Monoclinic CuGaBr4 from first principles

CuGaBr4 was built from CuGaCl4 (P-1; itself made from FeCl2 by substitution) by replacing Cl by Br.

VASP relaxed the cell in PBE+D3(BJ), with PBE PAW potentials (Cu, Ga_d, Br), a 520 eV cutoff, Gaussian smearing of 0.1 eV. That geometry also served for the hybrid HSE06 (VASP). A copy was also relaxed with the machine-learned potential PET-OMAD-S+D3(BJ).

Computing times, on virtual CPUs of a shared server
Method | k-points | One run
PBE+D3(BJ) (VASP) | 7×5×4 | not given
r2SCAN+D3(BJ) (GPAW) | 7×5×4 | 3.9 min on 2 CPUs
HSE06 (VASP) | 4×3×2 | not given
PET-OMAD-S+D3(BJ) | n/a | under 1 s on 1 CPU
One run is the wall time to compute the 6-atom cell from scratch, at fixed geometry with those k-points, plus any analysis of its bands, orbitals and charges, which differs between methods.

The formation energy's elemental references include the Br2 molecule.

Monoclinic, P2/m (No. 10), with a = 6.101 Å, b = 3.756 Å, c = 6.472 Å, β = 90.4°
Br 2m (0.255, 0, 0.665), 2n (0.265, 1/2, 0.182)
Cu 1d (1/2, 0, 0)
Ga 1h (1/2, 1/2, 1/2)

Ga has 6 Br at 2.50 to 2.63 Å; Cu has 6 Br at 2.63 to 2.65 Å.

At 0 K, local-orbital PBE+D3(BJ) in the program CP2K finds it unstable, with imaginary vibration at the zone centre (down to 132i cm⁻¹).

Property | Method and value
Band gap (eV) | PBE+D3(BJ) gives 0.30, HSE06 gives 1.56
Formation energy (eV/atom) | PBE+D3(BJ) gives −0.732, PET-OMAD-S+D3(BJ) gives −0.758
Volume per atom (Å³) | PBE+D3(BJ) gives 24.72, PET-OMAD-S+D3(BJ) gives 22.57
Bulk modulus (GPa) | PET-OMAD-S+D3(BJ) gives 29
Shear modulus (GPa) | PET-OMAD-S+D3(BJ) gives 11

In PBE+D3(BJ) the gap is indirect; the valence edge is mainly Cu d and Br p; the conduction edge is mainly Br p, Ga s and Cu d.